In7Sn2 (P-31m)

The starting structure is a calculated one from the Alexandria database (agm005532410).

We optimised the atoms and lattice with plane-wave r2SCAN in VASP, keeping the symmetry. For comparison we relaxed it with PBEsol (VASP) and the machine-learned potential MACE-MPA-0.

Computing times, on virtual CPUs of a shared Intel Xeon server
Method | k-points | One run
r2SCAN (VASP) | 7×7×4 | not given
r2SCAN (GPAW) | 7×7×4 | 12 min on 8 CPUs
PBEsol (VASP) | 7×7×4 | not given
rSCAN (VASP) | 7×7×4 | not given
r2SCAN-L (VASP) | 7×7×4 | not given
MACE-MPA-0 | n/a | under 1 s on 1 CPU
One run is the wall time to compute the 9-atom cell from scratch, at fixed geometry with those k-points, plus any analysis of its bands, orbitals and charges, which differs between methods.

The density of states is a broadened average over interpolated bands, and can be 20% or more from the value at the Fermi level itself.

The crystal is trigonal (P-31m). Its primitive cell in fractional coordinates:
a, b, c = 5.884, 5.884, 7.989 Å; α, β, γ = 90°, 90°, 120°
In 0 0 0
In 0.3329 0 0.3346
In 0.6671 0 0.6654
In 0 0.3329 0.3346
In 0 0.6671 0.6654
In 0.6671 0.6671 0.3346
In 0.3329 0.3329 0.6654
Sn 0.3333 0.6667 0
Sn 0.6667 0.3333 0

At 0 K, MACE-MPA-0 finds no imaginary vibration in a supercell of 72 atoms. In r2SCAN it is unstable against its elements.

Property | r2SCAN | PBEsol | MACE-MPA-0
Formation energy (eV/atom) | 0.062 | 0.006 | 0.008
Volume per atom (Å³) | 26.62 | 25.84 | 27.39
Bulk modulus (GPa) | n/a | n/a | 32
Density of states at E_F (states/eV per atom) | 0.54 | 0.55 | n/a

It has no band gap in r2SCAN, and the states at the Fermi level are mainly In p, In s and Sn p.